Relaxed structures: Ti2CN

The amount of P in Ti2CN was varied, by putting it in place of one N atom in cells of 28 and 16 atoms. In each cell the atoms and the lattice relaxed.

P substituting for N in Ti2CN (R-3m), 14.3% P, relaxed in r2SCAN (VASP):
{"group": "R-3", "cell": {"a": 8.12, "c": 15.072}, "sites": [["C", "3b", 0, 0, 0.5], ["C", "18f", 0.0522, 0.813, 0.1661], ["N", "18f", 0.044, 0.8103, 0.6663], ["P", "3a", 0, 0, 0], ["Ti", "6c", 0, 0, 0.2503], ["Ti", "18f", 0.0457, 0.8095, 0.4173], ["Ti", "18f", 0.0489, 0.7947, 0.9118]]}

P substituting for N in Ti2CN (R-3m), 25% P, relaxed in r2SCAN (VASP):
{"group": "R-3m", "cell": {"a": 6.201, "c": 15.227}, "sites": [["C", "3b", 0, 0, 0.5], ["C", "9d", 0, 0.5, 0.5], ["N", "9e", 0, 0.5, 0], ["P", "3a", 0, 0, 0], ["Ti", "6c", 0, 0, 0.2484], ["Ti", "18h", 0.0161, 0.5081, 0.2457]]}
